Relaxed structures: UCu2As2

In UCu2As2, every U atom was replaced by Y, La, Er or Lu. Each began in the structure of UCu2As2, and the atoms and the lattice relaxed within its symmetry.

UCu2As2 (P-3m1), spin-polarized, relaxed in r2SCAN (VASP):
{"group": "P-3m1", "cell": {"a": 4.043, "c": 6.623}, "sites": [["As", "2d", "1/3", "2/3", 0.2587], ["Cu", "2d", "1/3", "2/3", 0.6323], ["U", "1a", 0, 0, 0]]}

UCu2As2 (P-3m1), spin-polarized, relaxed in MS-B86bl (VASP):
{"group": "P-3m1", "cell": {"a": 4.018, "c": 6.509}, "sites": [["As", "2d", "1/3", "2/3", 0.2572], ["Cu", "2d", "1/3", "2/3", 0.6388], ["U", "1a", 0, 0, 0]]}

LaCu2As2 (P-3m1), relaxed in r2SCAN (VASP):
{"group": "P-3m1", "cell": {"a": 4.134, "c": 6.84}, "sites": [["As", "2d", "1/3", "2/3", 0.2773], ["Cu", "2d", "1/3", "2/3", 0.6363], ["La", "1a", 0, 0, 0]]}

ErCu2As2 (P-3m1), spin-polarized, relaxed in r2SCAN (VASP):
{"group": "P-3m1", "cell": {"a": 4.025, "c": 6.523}, "sites": [["As", "2d", "1/3", "2/3", 0.2593], ["Cu", "2d", "1/3", "2/3", 0.6363], ["Er", "1a", 0, 0, 0]]}

LuCu2As2 (P-3m1), relaxed in r2SCAN (VASP):
{"group": "P-3m1", "cell": {"a": 4.015, "c": 6.447}, "sites": [["As", "2d", "1/3", "2/3", 0.2559], ["Cu", "2d", "1/3", "2/3", 0.6384], ["Lu", "1a", 0, 0, 0]]}

ErCu2As2 (P-3m1), held on the lattice of UCu2As2, spin-polarized, relaxed in PBEsol (our DFT code):
{"group": "P-3m1", "cell": {"a": 4.002, "c": 6.471}, "sites": [["As", "2d", "1/3", "2/3", 0.2612], ["Cu", "2d", "1/3", "2/3", 0.637], ["Er", "1a", 0, 0, 0]]}

ErCu2As2 (P-3m1), held on the lattice of UCu2As2, spin-polarized, relaxed in r2SCAN (VASP):
{"group": "P-3m1", "cell": {"a": 4.042, "c": 6.623}, "sites": [["As", "2d", "1/3", "2/3", 0.2597], ["Cu", "2d", "1/3", "2/3", 0.6346], ["Er", "1a", 0, 0, 0]]}
